Relaxed structures: TaTi3Si2Ge2

In TaTi3Si2Ge2, every Ta atom was replaced by Nb or Hf. Each began in the structure of TaTi3Si2Ge2, and the atoms and the lattice relaxed within its symmetry.

TaTi3Si2Ge2 (Pmmm), relaxed in BLYP (SIESTA):
{"group": "Pmmm", "cell": {"a": 3.716, "b": 4.796, "c": 7.541}, "sites": [["Ge", "2s", 0.5, 0, 0.2555], ["Si", "2r", 0, 0.5, 0.2496], ["Ta", "1a", 0, 0, 0], ["Ti", "1c", 0, 0, 0.5], ["Ti", "1f", 0.5, 0.5, 0], ["Ti", "1h", 0.5, 0.5, 0.5]]}

NbTi3Si2Ge2 (Pmmm), relaxed in BLYP (SIESTA):
{"group": "Pmmm", "cell": {"a": 3.713, "b": 4.788, "c": 7.575}, "sites": [["Ge", "2s", 0.5, 0, 0.256], ["Nb", "1a", 0, 0, 0], ["Si", "2r", 0, 0.5, 0.2502], ["Ti", "1c", 0, 0, 0.5], ["Ti", "1f", 0.5, 0.5, 0], ["Ti", "1h", 0.5, 0.5, 0.5]]}

HfTi3Si2Ge2 (Pmmm), unstable to distortion according to a learned potential, relaxed in PBE (VASP):
{"group": "Pmmm", "cell": {"a": 3.736, "b": 4.573, "c": 7.594}, "sites": [["Ge", "2s", 0.5, 0, 0.2596], ["Hf", "1a", 0, 0, 0], ["Si", "2r", 0, 0.5, 0.2536], ["Ti", "1c", 0, 0, 0.5], ["Ti", "1f", 0.5, 0.5, 0], ["Ti", "1h", 0.5, 0.5, 0.5]]}

HfTi3Si2Ge2 (Pmmm), unstable to distortion according to a learned potential, relaxed in BLYP (SIESTA):
{"group": "Pmmm", "cell": {"a": 3.788, "b": 4.893, "c": 7.537}, "sites": [["Ge", "2s", 0.5, 0, 0.2601], ["Hf", "1a", 0, 0, 0], ["Si", "2r", 0, 0.5, 0.2527], ["Ti", "1c", 0, 0, 0.5], ["Ti", "1f", 0.5, 0.5, 0], ["Ti", "1h", 0.5, 0.5, 0.5]]}
